Computed properties of La2Ni3PdAu3 (Cm)

This crystal was built from La2Pt3Pd4 (Fmmm) by replacing Pt by Ni, then replacing 75% of the Pd by Au in an ordered pattern.

The geometry is from r2SCAN (our DFT code, 500 eV cutoff) under symmetry constraints. Values from the hybrid HSE06 (our DFT code), PBEsol (our DFT code) and the machine-learned potential MACE-MPA-0 follow a separate relaxation.

Computing times, on virtual CPUs of a shared AMD EPYC server
Method | k-points | One run
r2SCAN (our DFT code) | 8×8×8 | 2.3 min on 2 CPUs
r2SCAN (VASP) | 8×8×8 | not given
PBEsol (our DFT code) | 8×8×8 | 3.2 min on 1 CPU
r2SCAN (our DFT code, second run) | 8×8×8 | 91 s on 2 CPUs
HSE06 (our DFT code) | 8×8×8 | 1.9 min on 16 CPUs
MACE-MPA-0 | n/a | under 1 s on 1 CPU
One run is the wall time to compute the 9-atom cell from scratch, at fixed geometry with those k-points, plus any analysis of its bands, orbitals and charges, which differs between methods.

A machine-learned potential finds that this structure, once disturbed, distorts and gains at least 17 meV per atom. The properties listed below are for a state with no moment on Ni. HSE06 tends to make a metal's bands too wide and its moments too large, so a GGA is often nearer to measurement. The density of states is a broadened average over interpolated bands, and can be 20% or more from the value at the Fermi level itself.

Monoclinic, Cm (No. 8), with a = 9.124 Å, b = 5.288 Å, c = 8.074 Å, β = 123.6°
Au 2a (0.329, 0, 0.323), 2a (0.000, 0, 0.328), 2a (0.003, 0, 0.678)
Pd 2a (0.669, 0, 0.672)
La 2a (0.370, 0, 0.744), 2a (0.631, 0, 0.259)
Ni 2a (0.998, 0, 0.000), 4b (0.250, 0.254, 0.998)

Formation energy (eV/atom): r2SCAN gives −0.515, HSE06 gives −0.520, PBEsol gives −0.512, MACE-MPA-0 gives −0.518
Volume per atom (Å³): r2SCAN gives 18.03, HSE06 gives 18.01, PBEsol gives 17.43, MACE-MPA-0 gives 18.46
Density of states within 0.4 eV of E_F (states/eV per atom): r2SCAN gives 0.54, HSE06 gives 0.34, PBEsol gives 0.57

It has no band gap in r2SCAN. It has none in HSE06 either.

At 0 K, MACE-MPA-0 finds it unstable against strain.